Relaxed structures: CdGa2O4

One point defect at a time was put into CdGa2O4: O vacancy; Cd vacancy; H interstitial. The perfect cell has 28 atoms. Its lattice was held, and the atoms relaxed.

A neutral O vacancy in CdGa2O4 (P-42m), 28-atom cell, relaxed in r2SCAN:
27
Lattice="4.3361 4.3361 5.231 -4.3361 4.3361 -5.231 -4.3361 -4.3361 5.231" pbc="T T T"
Ga -2.264 4.4 -2.71
O -3.275 3.286 -1.614
Cd -0.053 4.373 -0.011
O -1.062 -1.062 1.546
O -5.441 -1.067 1.574
O -3.276 1.081 1.586
O -1.067 3.231 1.574
O 1.081 5.396 1.586
Ga 0.064 2.072 2.521
Ga -4.37 -2.164 2.64
Ga -2.175 -0.011 2.602
Ga -4.341 2.18 2.644
Ga -2.164 4.303 2.64
Ga 2.18 4.331 2.644
Ga -0.011 6.497 2.602
O -5.471 1.072 3.61
O -1.05 1.061 3.617
O 1.072 3.201 3.61
O -3.273 -1.07 3.665
O -3.284 3.279 3.713
O -1.07 5.399 3.665
Cd 0.005 0.005 5.236
Cd 0.037 4.284 5.22
Cd -4.149 -4.149 5.383
O -1.096 -1.096 6.805
O 1.064 1.064 6.842
O -1.057 1.053 8.944

A neutral O vacancy in CdGa2O4 (P-42m), 28-atom cell, relaxed in PBEsol:
27
Lattice="4.3399 4.3399 5.2065 -4.3399 4.3399 -5.2065 -4.3399 -4.3399 5.2065" pbc="T T T"
Ga -2.263 4.4 -2.698
O -3.276 3.286 -1.594
Cd -0.046 4.372 -0.011
O -1.064 -1.064 1.522
O -5.45 -1.074 1.55
O -3.275 1.089 1.566
O -1.074 3.23 1.55
O 1.089 5.404 1.566
Ga 0.06 2.076 2.509
Ga -4.373 -2.167 2.626
Ga -2.176 -0.011 2.586
Ga -4.345 2.183 2.635
Ga -2.167 4.307 2.626
Ga 2.183 4.335 2.635
Ga -0.011 6.503 2.586
O -5.481 1.076 3.607
O -1.054 1.064 3.612
O 1.076 3.199 3.607
O -3.27 -1.076 3.658
O -3.283 3.282 3.711
O -1.076 5.41 3.658
Cd 0.003 0.003 5.213
Cd 0.032 4.294 5.195
Cd -4.148 -4.148 5.364
O -1.104 -1.104 6.761
O 1.069 1.069 6.793
O -1.058 1.057 8.917

A neutral Cd vacancy in CdGa2O4 (P-42m), 28-atom cell, spin-polarized, relaxed in r2SCAN:
{"group": "I-42m", "cell": {"a": 8.672, "c": 10.462}, "sites": [["Cd", "2b", 0, 0, 0.5], ["Cd", "4c", 0, 0.5, 0], ["Ga", "16j", 0.0078, 0.2492, 0.2521], ["O", "8i", 0.1023, 0.1023, 0.839], ["O", "8i", 0.1351, 0.1351, 0.3592], ["O", "16j", 0.122, 0.3731, 0.6519]]}

A neutral Cd vacancy in CdGa2O4 (P-42m), 28-atom cell, spin-polarized, relaxed in PBEsol:
{"group": "I-42m", "cell": {"a": 8.68, "c": 10.413}, "sites": [["Cd", "2b", 0, 0, 0.5], ["Cd", "4c", 0, 0.5, 0], ["Ga", "16j", 0.0068, 0.249, 0.252], ["O", "8i", 0.1032, 0.1032, 0.8407], ["O", "8i", 0.1351, 0.1351, 0.3601], ["O", "16j", 0.1227, 0.3731, 0.6505]]}

A neutral H interstitial in CdGa2O4 (P-42m), 28-atom cell, relaxed in r2SCAN:
29
Lattice="4.3361 4.3361 5.231 -4.3361 4.3361 -5.231 -4.3361 -4.3361 5.231" pbc="T T T"
Ga -2.209 4.349 -2.64
O -3.284 3.251 -1.611
Cd -4.435 0.075 -0.066
Cd -0.07 4.381 0.002
O -1.106 -1.081 1.496
O -5.441 -1.04 1.534
O -3.321 1.081 1.534
O 1.062 1.112 1.547
O -1.102 3.265 1.562
O 1.047 5.413 1.562
Ga -2.137 0.074 2.476
Ga -4.374 2.185 2.591
Ga -0.016 2.185 2.609
Ga -2.214 4.337 2.563
Ga 2.127 4.328 2.609
Ga -0.025 6.526 2.563
O -3.175 -1.186 3.609
O -5.408 1.048 3.627
O -1.119 1.082 3.62
O -3.276 3.26 3.62
O -1.249 5.561 3.631
O 1.025 3.287 3.665
H -2.498 -1.862 3.903
Cd -0.043 -0.029 5.188
O 1.056 1.081 6.727
O -1.136 -1.087 6.777
Ga -0.098 2.113 7.707
O -1.106 1.095 8.851
Cd 0.005 0.018 10.419

A neutral H interstitial in CdGa2O4 (P-42m), 28-atom cell, relaxed in PBEsol:
29
Lattice="4.3399 4.3399 5.2065 -4.3399 4.3399 -5.2065 -4.3399 -4.3399 5.2065" pbc="T T T"
Ga -2.21 4.354 -2.602
O -3.295 3.242 -1.585
Cd -4.474 0.11 -0.063
Cd -0.018 4.334 -0.006
O -1.104 -1.072 1.451
O -5.46 -1.035 1.516
O -3.33 1.096 1.516
O -1.099 3.262 1.543
O 1.054 5.415 1.543
O 1.074 1.128 1.555
Ga -2.144 0.071 2.451
Ga -2.226 4.343 2.527
Ga -0.027 6.541 2.527
Ga -4.378 2.185 2.605
Ga -0.022 2.19 2.621
Ga 2.125 4.338 2.621
O -3.148 -1.217 3.581
O -1.14 1.082 3.62
O -3.266 3.271 3.621
O -1.288 5.603 3.609
O -5.403 1.038 3.651
O 1.009 3.306 3.685
H -2.433 -1.931 3.818
Cd -4.311 -4.286 5.166
Cd -0.079 -0.054 5.166
O 1.047 1.08 6.657
O -1.152 -1.099 6.761
Ga -0.096 2.12 7.658
O -1.106 1.115 8.826
